Relaxed structures: Sr2Rh4ZnSn3

In Sr2Rh4ZnSn3, one Sn atom in 9 (5-fold site) was replaced by Al, Sb or Bi. All runs used one cell of 30 atoms, in which the atoms and the lattice relaxed.

Sr2Rh4ZnSn3 (C222), relaxed in r2SCAN:
{"group": "C222", "cell": {"a": 6.317, "b": 6.325, "c": 10.704}, "sites": [["Rh", "2a", 0, 0, 0], ["Rh", "2b", 0, 0.5, 0], ["Rh", "4k", 0.25, 0.25, 0.3749], ["Sn", "2d", 0, 0, 0.5], ["Sn", "4k", 0.25, 0.25, 0.1283], ["Sr", "4k", 0.25, 0.25, 0.7485], ["Zn", "2c", 0, 0.5, 0.5]]}

Sr2Rh4ZnSn3 (C222), relaxed in PBEsol:
{"group": "C222", "cell": {"a": 6.254, "b": 6.259, "c": 10.693}, "sites": [["Rh", "2a", 0, 0, 0], ["Rh", "2b", 0, 0.5, 0], ["Rh", "4k", 0.25, 0.25, 0.374], ["Sn", "2d", 0, 0, 0.5], ["Sn", "4k", 0.25, 0.25, 0.1294], ["Sr", "4k", 0.25, 0.25, 0.7483], ["Zn", "2c", 0, 0.5, 0.5]]}

Al substituting for Sn (5-fold site) in Sr2Rh4ZnSn3 (C222), 1 in 9, relaxed in r2SCAN:
30
Lattice="4.4635 4.4602 0 -8.9314 4.4646 0 0 0 10.5975" pbc="T T T"
Sn -6.704 4.472 1.342
Sn -2.229 4.454 1.342
Sn 2.231 4.461 1.306
Sr -0.001 2.231 2.614
Sr -4.485 6.713 2.656
Sr 0.015 6.673 2.656
Rh -6.711 4.473 3.981
Rh -2.221 4.453 3.981
Rh 2.231 4.461 3.955
Sn -0.015 0.062 5.326
Zn -2.201 2.22 5.322
Zn 2.199 2.241 5.322
Sn 0.013 4.4 5.326
Sn -4.466 4.463 5.306
Zn -2.235 6.693 5.295
Rh -4.472 6.717 6.608
Rh 0.003 6.669 6.608
Rh -0.001 2.231 6.8
Sr -2.221 4.439 7.951
Sr -6.712 4.487 7.951
Sr 2.231 4.461 7.976
Sn -4.478 6.708 9.241
Sn 0.009 6.678 9.241
Al -0.001 2.231 9.332
Rh 0.005 0.071 10.538
Rh -2.163 2.236 10.534
Rh 2.162 2.226 10.534
Rh -0.007 4.39 10.538
Rh -4.466 4.463 10.586
Rh -2.235 6.693 10.586

Al substituting for Sn (5-fold site) in Sr2Rh4ZnSn3 (C222), 1 in 9, relaxed in PBEsol:
30
Lattice="4.4165 4.4128 0 -8.8385 4.4183 0 0 0 10.5962" pbc="T T T"
Sn 2.207 4.414 1.317
Sn -6.633 4.425 1.355
Sn -2.207 4.408 1.355
Sr -0.001 2.207 2.622
Sr -4.437 6.643 2.658
Sr 0.013 6.603 2.658
Rh 2.207 4.414 3.942
Rh -6.645 4.429 3.971
Rh -2.195 4.404 3.971
Sn -0.017 0.056 5.327
Zn -2.18 2.196 5.324
Zn 2.179 2.219 5.324
Sn -4.42 4.416 5.3
Sn 0.015 4.358 5.327
Zn -2.212 6.623 5.293
Rh -4.424 6.642 6.62
Rh 0 6.603 6.62
Rh -0.001 2.207 6.801
Sr -6.642 4.441 7.946
Sr -2.198 4.392 7.946
Sr 2.207 4.414 7.973
Sn -4.432 6.639 9.231
Sn 0.008 6.606 9.231
Al -0.001 2.207 9.308
Rh 0.006 0.071 10.538
Rh -2.141 2.213 10.533
Rh 2.139 2.202 10.533
Rh -0.008 4.344 10.538
Rh -4.42 4.416 10.582
Rh -2.212 6.623 10.585

Sb substituting for Sn (5-fold site) in Sr2Rh4ZnSn3 (C222), 1 in 9, relaxed in r2SCAN:
30
Lattice="4.4613 4.4616 0 -8.9127 4.4518 0 0 0 10.7405" pbc="T T T"
Rh -4.455 4.455 0.001
Rh -2.224 6.686 0.001
Sn -6.684 4.456 1.386
Sn -2.225 4.455 1.386
Sn 2.232 4.46 1.385
Sr 0.002 2.229 2.726
Sr -4.452 6.686 2.708
Sr 0.004 6.686 2.708
Rh -6.684 4.454 4.026
Rh -2.225 4.456 4.026
Rh 2.232 4.46 4.024
Zn -2.228 2.227 5.375
Zn 2.231 2.232 5.375
Sn -4.455 4.455 5.367
Sn 0.004 4.461 5.375
Zn -2.224 6.686 5.37
Sn -4.452 8.91 5.375
Rh -4.458 2.231 6.721
Rh 0.002 2.229 6.729
Rh -4.452 6.679 6.721
Sr -6.681 4.447 8.035
Sr -2.228 4.463 8.035
Sr 2.232 4.46 8.029
Sb 0.002 2.229 9.333
Sn -4.459 6.688 9.365
Sn 0.011 6.684 9.365
Rh 0.001 0.03 10.725
Rh -2.197 2.227 10.726
Rh 2.2 2.231 10.726
Rh 0.003 4.428 10.725

Sb substituting for Sn (5-fold site) in Sr2Rh4ZnSn3 (C222), 1 in 9, relaxed in PBEsol:
30
Lattice="4.4107 4.4111 0 -8.8128 4.4025 0 0 0 10.7478" pbc="T T T"
Rh -4.405 4.405 0.001
Rh -2.2 6.611 0
Sn -6.61 4.406 1.397
Sn -2.2 4.405 1.397
Sn 2.207 4.41 1.397
Sr 0.001 2.204 2.731
Sr -4.403 6.611 2.716
Sr 0.004 6.611 2.716
Rh -6.61 4.404 4.015
Rh -2.2 4.407 4.015
Rh 2.207 4.41 4.015
Sn 0 0 5.38
Zn -2.201 2.202 5.379
Zn 2.204 2.206 5.379
Sn -4.405 4.405 5.371
Sn 0.003 4.408 5.38
Zn -2.2 6.611 5.373
Rh -4.407 2.205 6.736
Rh -4.403 6.606 6.736
Rh 0.001 2.204 6.753
Sr -6.607 4.398 8.035
Sr -2.203 4.413 8.035
Sr 2.207 4.41 8.03
Sb 0.001 2.204 9.337
Sn -4.402 2.199 9.357
Sn -4.408 6.611 9.357
Rh 0 0.026 10.731
Rh -2.176 2.202 10.732
Rh 2.178 2.206 10.732
Rh 0.003 4.382 10.731

Bi substituting for Sn (5-fold site) in Sr2Rh4ZnSn3 (C222), 1 in 9, relaxed in r2SCAN:
30
Lattice="4.4709 4.4733 0 -8.9324 4.4639 0 0 0 10.768" pbc="T T T"
Rh -2.233 2.225 0.027
Rh 2.236 2.245 0.027
Rh -4.465 4.467 0.006
Rh 0.012 4.473 0.023
Rh 4.462 4.471 0.023
Rh -2.229 6.704 0.004
Sn -6.702 4.468 1.389
Sn -2.227 4.466 1.389
Sn 2.237 4.472 1.427
Sr -4.473 2.24 2.7
Sr -4.456 6.694 2.7
Sr 0.002 2.235 2.762
Rh -6.689 4.456 4.029
Rh -2.24 4.478 4.029
Rh 2.237 4.472 4.065
Zn -2.26 2.247 5.375
Sn -4.465 4.467 5.375
Sn -0.014 4.518 5.377
Zn -6.67 6.687 5.375
Zn -2.229 6.704 5.381
Sn -4.445 8.889 5.377
Rh 0.002 2.235 6.616
Rh -4.475 2.257 6.752
Rh -4.454 6.677 6.752
Sr 2.237 4.472 8.016
Sr -6.682 4.438 8.056
Sr -2.247 4.496 8.056
Bi 0.002 2.235 9.31
Sn -4.455 2.226 9.4
Sn -4.474 6.708 9.4

Bi substituting for Sn (5-fold site) in Sr2Rh4ZnSn3 (C222), 1 in 9, relaxed in PBEsol:
30
Lattice="4.4211 4.4223 0 -8.8367 4.4168 0 0 0 10.771" pbc="T T T"
Rh -2.211 2.199 0.026
Rh 2.213 2.222 0.026
Rh -4.417 4.419 0.004
Rh 0.012 4.425 0.023
Rh 4.411 4.418 0.023
Rh -2.207 6.63 0.001
Sn -6.63 4.419 1.398
Sn -2.205 4.418 1.398
Sn 2.211 4.421 1.441
Sr -4.425 2.216 2.706
Sr -4.41 6.621 2.706
Sr 0.001 2.21 2.763
Rh -6.616 4.407 4.016
Rh -2.219 4.43 4.016
Rh 2.211 4.421 4.057
Zn -2.233 2.224 5.376
Sn -4.417 4.419 5.378
Sn -0.017 4.462 5.378
Zn -6.602 6.613 5.376
Zn -2.207 6.63 5.384
Sn -4.397 8.797 5.378
Rh 0.001 2.21 6.644
Rh -4.426 2.229 6.764
Rh -4.409 6.608 6.764
Sr 2.211 4.421 8.009
Sr -6.609 4.39 8.053
Sr -2.225 4.448 8.053
Bi 0.001 2.21 9.314
Sn -4.408 2.203 9.388
Sn -4.427 6.634 9.388
